AgCuIn2Se2S2 (P1)

AgCuIn2Se2S2 was built from AgCuIn2Se4 (I-4) by replacing 50% of the Se by S in an ordered pattern.

The geometry is from r2SCAN (our DFT code, 500 eV cutoff). Values from the hybrid HSE06 (our DFT code) and PBEsol (our DFT code) follow a separate relaxation.

Computing times, on virtual CPUs of a shared AMD EPYC server
Method | k-points | One run
r2SCAN (our DFT code) | 5×5×5 | 3.6 min on 1 CPU
PBEsol (our DFT code) | 5×5×5 | 2.6 min on 1 CPU
r2SCAN+rVV10+SOC (our DFT code) | 5×5×5 | 86 s on 4 CPUs
M05-2X (VASP) | 3×3×3 | not given
HSE06 (our DFT code) | 3×3×3 | 1.8 min on 1 CPU
One run is the wall time to compute the 8-atom cell from scratch, at fixed geometry with those k-points, plus any analysis of its bands, orbitals and charges, which differs between methods. Semilocal runs correct the energies, forces and stresses of HSE06 (our DFT code) for a coarse k-mesh, and a single run's time leaves them out.

The formation energy's elemental references include the S8 molecule. The HSE06 k-mesh is coarse, which can put its gap about 0.05 eV off.

Triclinic, P1 (No. 1), with a = 5.805 Å, b = 5.809 Å, c = 7.080 Å, α = 66.3°, β = 65.9°, γ = 90.0°
Cu (0.243, 0.721, 0.501)
S (0.128, 0.624, 0.266), (0.376, 0.406, 0.731)
Se (0.595, 0.103, 0.264), (0.895, 0.869, 0.738)
Ag (0.027, 0.011, 0.001)
In (0.489, 0.505, 0.000), (0.747, 0.260, 0.499)

Band gap (eV): r2SCAN gives 0.31, HSE06 gives 1.09, PBEsol gives 0.03
Formation energy (eV/atom): r2SCAN gives −0.580, HSE06 gives −0.580, PBEsol gives −0.429
Volume per atom (Å³): r2SCAN gives 24.46, HSE06 gives 24.74, PBEsol gives 23.86
Bulk modulus (GPa): PBEsol gives 63
Harmonic-mean electron mass (m_e): r2SCAN gives 0.065, HSE06 gives 0.120
Harmonic-mean hole mass (m_e): r2SCAN gives 0.24, HSE06 gives 0.35

In r2SCAN the valence edge is mainly Cu d, S p and Se p. M05-2X typically makes a semiconductor's gap 2.1 eV too wide. The hybrid M05-2X in the program VASP disagrees on the band gap, giving 3.57 eV. AK13 in the program VASP disagrees on the harmonic-mean hole mass, giving 0.54 m_e.

At 0 K, r2SCAN finds no imaginary vibration at the zone centre.